Relaxed structures: CaPt2

Films of CaPt2 with (10-10) faces were cut to different thicknesses. Each has the bulk's composition, and bare surfaces. The in-plane lattice was held at the bulk's, and all atoms relaxed.

CaPt2 (P63/mmc), relaxed in r2SCAN:
{"group": "P6_3/mmc", "cell": {"a": 5.398, "c": 8.909}, "sites": [["Ca", "4f", "1/3", "2/3", 0.0652], ["Pt", "2a", 0, 0, 0], ["Pt", "6h", 0.1688, 0.3376, 0.75]]}

CaPt2 (P63/mmc), relaxed in PBEsol:
{"group": "P6_3/mmc", "cell": {"a": 5.367, "c": 8.842}, "sites": [["Ca", "4f", "1/3", "2/3", 0.0652], ["Pt", "2a", 0, 0, 0], ["Pt", "6h", 0.1688, 0.3375, 0.75]]}

The (10-10) surface of CaPt2 (P63/mmc), 4.6 Å film, relaxed in r2SCAN:
12
Lattice="5.3985 0 0 0 8.9087 0 0 0 16.1375" pbc="T T F"
Pt 2.699 2.227 6.402
Ca 0 0.436 6.458
Ca 0 4.018 6.458
Pt 1.289 6.682 7.491
Pt 4.11 6.682 7.491
Pt 2.699 0 8.069
Pt 2.699 4.454 8.069
Pt 1.289 2.227 8.646
Pt 4.11 2.227 8.646
Ca 0 4.891 9.68
Pt 2.699 6.682 9.736
Ca 0 8.472 9.68

The (10-10) surface of CaPt2 (P63/mmc), 4.6 Å film, relaxed in PBEsol:
12
Lattice="5.3671 0 0 0 8.8417 0 0 0 16.1375" pbc="T T F"
Pt 2.684 2.21 6.424
Ca 0 0.439 6.473
Ca 0 3.982 6.473
Pt 1.282 6.631 7.484
Pt 4.085 6.631 7.484
Pt 2.684 0 8.069
Pt 2.684 4.421 8.069
Pt 1.282 2.21 8.653
Pt 4.085 2.21 8.653
Ca 0 4.86 9.665
Pt 2.684 6.631 9.714
Ca 0 8.403 9.665

The (10-10) surface of CaPt2 (P63/mmc), 9.3 Å film, relaxed in r2SCAN:
24
Lattice="5.3985 0 0 0 8.9087 0 0 0 20.7855" pbc="T T F"
Ca 0 0.412 6.482
Pt 2.699 2.227 6.487
Ca 0 4.042 6.482
Pt 1.291 6.682 7.443
Pt 4.108 6.682 7.443
Pt 2.699 4.463 7.992
Pt 2.699 8.9 7.992
Pt 1.333 2.227 8.795
Pt 4.066 2.227 8.795
Ca 0 5.039 9.646
Ca 0 8.324 9.646
Pt 2.699 6.682 9.714
Ca 2.699 0.585 11.139
Pt 0 2.227 11.071
Ca 2.699 3.869 11.139
Pt 1.366 6.682 11.99
Pt 4.032 6.682 11.99
Pt 0 0.009 12.794
Pt 0 4.445 12.794
Pt 1.409 2.227 13.342
Pt 3.99 2.227 13.342
Ca 2.699 4.867 14.303
Pt 0 6.682 14.299
Ca 2.699 8.496 14.303

The (10-10) surface of CaPt2 (P63/mmc), 9.3 Å film, relaxed in PBEsol:
24
Lattice="5.3671 0 0 0 8.8417 0 0 0 20.7855" pbc="T T F"
Ca 0 0.418 6.513
Pt 2.684 2.21 6.512
Ca 0 4.003 6.513
Pt 1.285 6.631 7.456
Pt 4.082 6.631 7.456
Pt 2.684 4.43 8.008
Pt 2.684 8.832 8.008
Pt 1.325 2.21 8.805
Pt 4.042 2.21 8.805
Ca 0 5.002 9.651
Pt 2.684 6.631 9.714
Ca 0 8.26 9.651
Ca 2.684 0.582 11.134
Pt 0 2.21 11.071
Ca 2.684 3.839 11.134
Pt 1.359 6.631 11.981
Pt 4.008 6.631 11.981
Pt 0 0.009 12.777
Pt 0 4.412 12.777
Pt 1.399 2.21 13.33
Pt 3.968 2.21 13.33
Ca 2.684 4.838 14.273
Pt 0 6.631 14.274
Ca 2.684 8.424 14.273

The (10-10) surface of CaPt2 (P63/mmc), 13.9 Å film, relaxed in r2SCAN:
36
Lattice="5.3985 0 0 0 8.9087 0 0 0 25.4335" pbc="T T F"
Ca 0 0.417 6.476
Pt 2.699 2.227 6.497
Ca 0 4.038 6.476
Pt 1.294 6.682 7.407
Pt 4.104 6.682 7.407
Pt 2.699 4.461 8.006
Pt 2.699 8.902 8.006
Pt 1.337 2.227 8.819
Pt 4.061 2.227 8.819
Ca 0 5.041 9.624
Ca 0 8.322 9.624
Pt 2.699 6.682 9.687
Ca 2.699 0.584 11.149
Pt 0 2.227 11.113
Ca 2.699 3.87 11.149
Pt 1.369 6.682 11.974
Pt 4.03 6.682 11.974
Pt 0 0 12.717
Pt 0 4.454 12.717
Pt 1.369 2.227 13.459
Pt 4.03 2.227 13.459
Ca 2.699 5.039 14.285
Pt 0 6.682 14.32
Ca 2.699 8.324 14.285
Pt 2.699 2.227 15.747
Ca 0 0.586 15.81
Ca 0 3.868 15.81
Pt 1.337 6.682 16.615
Pt 4.061 6.682 16.615
Pt 2.699 0.007 17.428
Pt 2.699 4.447 17.428
Pt 1.294 2.227 18.027
Pt 4.104 2.227 18.027
Pt 2.699 6.682 18.936
Ca 0 4.871 18.958
Ca 0 8.492 18.958

The (10-10) surface of CaPt2 (P63/mmc), 13.9 Å film, relaxed in PBEsol:
36
Lattice="5.3671 0 0 0 8.8417 0 0 0 25.4335" pbc="T T F"
Ca 0 0.42 6.524
Pt 2.684 2.21 6.534
Ca 0 4.001 6.524
Pt 1.288 6.631 7.437
Pt 4.079 6.631 7.437
Pt 2.684 4.429 8.035
Pt 2.684 8.834 8.035
Pt 1.33 2.21 8.838
Pt 4.037 2.21 8.838
Ca 0 5.003 9.646
Ca 0 8.26 9.646
Pt 2.684 6.631 9.703
Pt 0 2.21 11.121
Ca 2.684 0.581 11.159
Ca 2.684 3.84 11.159
Pt 1.36 6.631 11.978
Pt 4.007 6.631 11.978
Pt 0 0 12.717
Pt 0 4.421 12.717
Pt 1.36 2.21 13.455
Pt 4.007 2.21 13.455
Ca 2.684 5.002 14.274
Pt 0 6.631 14.312
Ca 2.684 8.26 14.274
Pt 2.684 2.21 15.73
Ca 0 0.582 15.787
Ca 0 3.839 15.787
Pt 1.33 6.631 16.596
Pt 4.037 6.631 16.596
Pt 2.684 0.008 17.399
Pt 2.684 4.413 17.399
Pt 1.288 2.21 17.997
Pt 4.079 2.21 17.997
Ca 0 4.841 18.909
Pt 2.684 6.631 18.899
Ca 0 8.421 18.909
